Computed properties of Ta5MoSi4 (P4/m)

This crystal was derived from Nb3Si2 (P4/mbm) by replacing 83.3% of the Nb by Ta in an ordered pattern, then replacing Nb by Mo.

Method
VASP relaxed the cell in r2SCAN, with PBE PAW potentials (Si, Mo_sv, Ta_pv), a 500 eV cutoff, Gaussian smearing of 0.1 eV. A copy was also relaxed with the machine-learned potential PET-OMat-S and optPBE-vdW (VASP).

Computing times, on virtual CPUs of a shared Intel Xeon server
Method | k-points | One run
r2SCAN (VASP) | 5×5×9 | 4.1 min on 1 CPU
optPBE-vdW (VASP) | 5×5×9 | 2.3 min on 1 CPU
PET-OMat-S | n/a | under 1 s on 1 CPU
One run is the wall time to compute the 10-atom cell from scratch, at fixed geometry with those k-points, plus any analysis of its bands, orbitals and charges, which differs between methods.

optPBE-vdW is a nonlocal van der Waals functional whose exchange was fitted to molecular dimers. The density of states is a broadened average over interpolated bands, and can be 20% or more from the value at the Fermi level itself.

Structure
The crystal is tetragonal (P4/m). Its primitive cell in POSCAR format:
Ta5MoSi4
1.0
6.6229 0 0
0 6.6229 0
0 0 3.5193
Si Mo Ta
4 1 5
Direct
0.3664 0.8751 0
0.6336 0.1249 0
0.1249 0.3664 0
0.8751 0.6336 0
0 0 0
0.5 0.5 0
0.1722 0.6668 0.5
0.8278 0.3332 0.5
0.3332 0.1722 0.5
0.6668 0.8278 0.5

Stability
At 0 K, PET-OMat-S finds no imaginary vibration in a supercell of 80 atoms.

Properties
Property | Method and value
Formation energy (eV/atom) | r2SCAN gives −0.551, PET-OMat-S gives −0.529
Volume per atom (Å³) | r2SCAN gives 15.44, PET-OMat-S gives 15.63, optPBE-vdW gives 15.80
Bulk modulus (GPa) | PET-OMat-S gives 208
Density of states at E_F (states/eV per atom) | r2SCAN gives 0.53, optPBE-vdW gives 0.59

It has no band gap in r2SCAN, and the states at the Fermi level are mainly Ta d and Mo d.